Computed properties of NbZrGe2Si8 (Amm2)

This crystal was modelled from HfZrTi2Si8 (Amm2; itself made from TiSi2 by substitution) by replacing Hf by Nb, then replacing Ti by Ge.

Method
The geometry is from r2SCAN (500 eV cutoff) under symmetry constraints. Values from PBEsol and the machine-learned potential MACE-MPA-0 follow a separate relaxation.

Computing times, on virtual CPUs of a shared Intel Xeon (Granite Rapids) server
Method | k-points | One run
r2SCAN | 9×5×9 | 4.5 min on 2 CPUs
PBEsol | 9×5×9 | 2.6 min on 1 CPU
r2SCAN+SOC | 9×5×9 | 12 min on 2 CPUs
MACE-MPA-0 | n/a | under 1 s on 1 CPU
One run is the wall time to compute the 12-atom cell from scratch, at fixed geometry with those k-points, plus any analysis of its bands, orbitals and charges, which differs between methods.

A machine-learned potential finds that this structure, once disturbed, distorts and gains at least 9 meV per atom. The density of states is a broadened average over interpolated bands, and can be 20% or more from the value at the Fermi level itself.

Structure
{"space_group": "Amm2 (No. 38)", "abc_angstrom": [7.229, 3.548, 16.292], "angles": [90, 90, 90], "sites": [["Si", "4c", 0.2602, 0, 0.5602], ["Si", "2b", 0.5, 0, 0.4659], ["Si", "4c", 0.253, 0, 0.2452], ["Si", "2b", 0.5, 0, 0.7419], ["Si", "2a", 0, 0, 0.4707], ["Si", "2a", 0, 0, 0.7468], ["Ge", "4c", 0.2517, 0, 0.8626], ["Zr", "2a", 0, 0, 0.1186], ["Nb", "2b", 0.5, 0, 0.12]]}

Properties
Formation energy (eV/atom): r2SCAN gives 0.086, PBEsol gives −0.066, MACE-MPA-0 gives 0.017
Volume per atom (Å³): r2SCAN gives 17.41, PBEsol gives 16.73, MACE-MPA-0 gives 17.00
Density of states within 0.4 eV of E_F (states/eV per atom): r2SCAN gives 0.31, PBEsol gives 0.32

It has no band gap in r2SCAN.

Stability
At 0 K, MACE-MPA-0 finds it unstable, with imaginary vibration in a supercell of 24 atoms (down to 39i cm⁻¹). In r2SCAN it is unstable against its elements.